Computed properties of SrIr4In6 (I-42m)

The starting structure is a calculated one from the Alexandria database (agm002358017).

The geometry is from r2SCAN (VASP, 450 eV cutoff) under symmetry constraints. Values from PBEsol (VASP) and the machine-learned potential PET-OMat-S follow a separate relaxation.

Computing times, on virtual CPUs of a shared Intel Xeon server
Method | k-points | One run
r2SCAN (VASP) | 6×6×6 | 3.8 min on 4 CPUs
PBEsol (VASP) | 6×6×6 | 3.2 min on 2 CPUs
MS0 (VASP) | 6×6×6 | 8.1 min on 2 CPUs
PET-OMat-S | n/a | under 1 s on 1 CPU
One run is the wall time to compute the 11-atom cell from scratch, at fixed geometry with those k-points, plus any analysis of its bands, orbitals and charges, which differs between methods.

The density of states is a broadened average over interpolated bands, and can be 20% or more from the value at the Fermi level itself.

Formation energy (eV/atom): r2SCAN gives −0.321, PBEsol gives −0.201, PET-OMat-S gives −0.229
Volume per atom (Å³): r2SCAN gives 22.18, PBEsol gives 21.77, PET-OMat-S gives 22.77
Bulk modulus (GPa): PET-OMat-S gives 96
Density of states within 0.4 eV of E_F (states/eV per atom): r2SCAN gives 0.62, PBEsol gives 0.66

It has no band gap in r2SCAN.

At 0 K, PET-OMat-S finds no imaginary vibration at the zone centre.

The crystal is tetragonal (I-42m). Its primitive cell in POSCAR format:
SrIr4In6
1.0
-3.4937 3.4937 4.9977
3.4937 -3.4937 4.9977
3.4937 3.4937 -4.9977
Sr In Ir
1 6 4
Direct
0 0 0
0 0.5 0.5
0.5 0 0.5
0.5237 0.8922 0
0.1078 0.1078 0.6315
0.8922 0.5237 0
0.4763 0.4763 0.3685
0.2573 0.5871 0
0.4129 0.4129 0.6702
0.5871 0.2573 0
0.7427 0.7427 0.3298